Trigonal LiAgBrI from first principles

This crystal was built from NaAgBrI (R3m; itself made from AgBr by substitution) by replacing Na by Li.

The geometry is from PBE (GPAW, 550 eV cutoff) under symmetry constraints. Single-point runs followed with MS2 (VASP). Values from the machine-learned potential MACE-MPA-0 follow a separate relaxation.

Computing times, on virtual CPUs of a shared server
Method | k-points | One run
PBE (GPAW) | 8×8×8 | 90 s on 2 CPUs
MS2 (VASP) | 8×8×8 | not given
MACE-MPA-0 | n/a | under 1 s on 1 CPU
One run is the wall time to compute the 4-atom cell from scratch, at fixed geometry with those k-points, plus any analysis of its bands, orbitals and charges, which differs between methods.

A machine-learned potential finds that this structure, once disturbed, distorts and gains at least 82 meV per atom. Spin-orbit coupling is left out of the properties listed below, though the crystal holds I. The formation energy's elemental references include the Br2 molecule and the I2 molecule.

data_LiAgBrI
_symmetry_space_group_name_H-M 'R3m'
_symmetry_Int_Tables_number 160
_cell_length_a 4.228
_cell_length_b 4.228
_cell_length_c 20.383
_cell_angle_alpha 90
_cell_angle_beta 90
_cell_angle_gamma 120
loop_
_atom_site_label
_atom_site_fract_x
_atom_site_fract_y
_atom_site_fract_z
Li1 0 0 0.488
Br1 0 0 0.7591
Ag1 0 0 0.0008
I1 0 0 0.2521

Li has 3 Br at 2.75 and 3 I at 3.15 Å; Ag has 3 Br at 3.07 and 3 I at 2.96 Å.

At 0 K, MACE-MPA-0 finds it unstable against strain.

Method | Band gap (eV) | Formation energy (eV/atom) | Volume per atom (Å³) | Harmonic-mean electron mass (m_e)
PBE | 1.97 | −0.877 | 26.30 | 0.264
MACE-MPA-0 | n/a | −0.920 | 26.46 | n/a
MS2 | 2.41 | n/a | n/a | n/a

In PBE the gap is nearly direct; the valence edge is mainly I p and Ag d.